Relaxed structures: Ag2S

Biaxial strain was applied to Ag2S in the (100) plane. Positive strain is tensile. The atoms and the rest of the lattice relaxed, so that the only stress is the imposed one.

Ag2S (Cmcm), relaxed in PBE (SIESTA):
{"group": "Cmcm", "cell": {"a": 4.857, "b": 7.033, "c": 7.372}, "sites": [["Ag", "4b", 0, 0.5, 0], ["Ag", "4c", 0, 0.1203, 0.25], ["S", "4c", 0, 0.2687, 0.75]]}

Ag2S (Cmcm), -2.4% biaxial strain in the (100) plane, relaxed in PBEsol (VASP):
{"group": "Cmcm", "cell": {"a": 4.738, "b": 6.772, "c": 7.025}, "sites": [["Ag", "4b", 0, 0.5, 0], ["Ag", "4c", 0, 0.1281, 0.75], ["S", "4c", 0, 0.2594, 0.25]]}

Ag2S (Cmcm), -2.4% biaxial strain in the (100) plane, relaxed in PBE (SIESTA):
{"group": "Cmcm", "cell": {"a": 4.939, "b": 6.864, "c": 7.195}, "sites": [["Ag", "4b", 0, 0.5, 0], ["Ag", "4c", 0, 0.1341, 0.25], ["S", "4c", 0, 0.257, 0.75]]}

Ag2S (Cmcm), -1.2% biaxial strain in the (100) plane, relaxed in PBEsol (VASP):
{"group": "Cmcm", "cell": {"a": 4.694, "b": 6.855, "c": 7.111}, "sites": [["Ag", "4b", 0, 0.5, 0], ["Ag", "4c", 0, 0.1186, 0.75], ["S", "4c", 0, 0.2661, 0.25]]}

Ag2S (Cmcm), -1.2% biaxial strain in the (100) plane, relaxed in PBE (SIESTA):
{"group": "Cmcm", "cell": {"a": 4.897, "b": 6.948, "c": 7.283}, "sites": [["Ag", "4b", 0, 0.5, 0], ["Ag", "4c", 0, 0.128, 0.25], ["S", "4c", 0, 0.2626, 0.75]]}

Ag2S (Cmcm), +1.2% biaxial strain in the (100) plane, relaxed in PBEsol (VASP):
{"group": "Cmcm", "cell": {"a": 4.611, "b": 7.021, "c": 7.284}, "sites": [["Ag", "4b", 0, 0.5, 0], ["Ag", "4c", 0, 0.0943, 0.25], ["S", "4c", 0, 0.2802, 0.75]]}

Ag2S (Cmcm), +1.2% biaxial strain in the (100) plane, relaxed in PBE (SIESTA):
{"group": "Cmcm", "cell": {"a": 4.822, "b": 7.117, "c": 7.46}, "sites": [["Ag", "4b", 0, 0.5, 0], ["Ag", "4c", 0, 0.1117, 0.25], ["S", "4c", 0, 0.2749, 0.75]]}

Ag2S (Cmcm), +2.4% biaxial strain in the (100) plane, relaxed in PBEsol (VASP):
{"group": "Cmcm", "cell": {"a": 4.572, "b": 7.105, "c": 7.37}, "sites": [["Ag", "4b", 0, 0.5, 0], ["Ag", "4c", 0, 0.0813, 0.25], ["S", "4c", 0, 0.2873, 0.75]]}

Ag2S (Cmcm), +2.4% biaxial strain in the (100) plane, relaxed in PBE (SIESTA):
{"group": "Cmcm", "cell": {"a": 4.786, "b": 7.202, "c": 7.549}, "sites": [["Ag", "4b", 0, 0.5, 0], ["Ag", "4c", 0, 0.1015, 0.75], ["S", "4c", 0, 0.2815, 0.25]]}

Ag2S (Cmcm), +2.4% biaxial strain in the (100) plane, other dimensions held, relaxed in PBEsol (VASP):
{"group": "Cmcm", "cell": {"a": 4.651, "b": 7.105, "c": 7.37}, "sites": [["Ag", "4b", 0, 0.5, 0], ["Ag", "4c", 0, 0.0848, 0.75], ["S", "4c", 0, 0.2882, 0.25]]}

Ag2S (Cmcm), +2.4% biaxial strain in the (100) plane, other dimensions held, relaxed in PBE (SIESTA):
{"group": "Cmcm", "cell": {"a": 4.857, "b": 7.202, "c": 7.549}, "sites": [["Ag", "4b", 0, 0.5, 0], ["Ag", "4c", 0, 0.1046, 0.75], ["S", "4c", 0, 0.2823, 0.25]]}
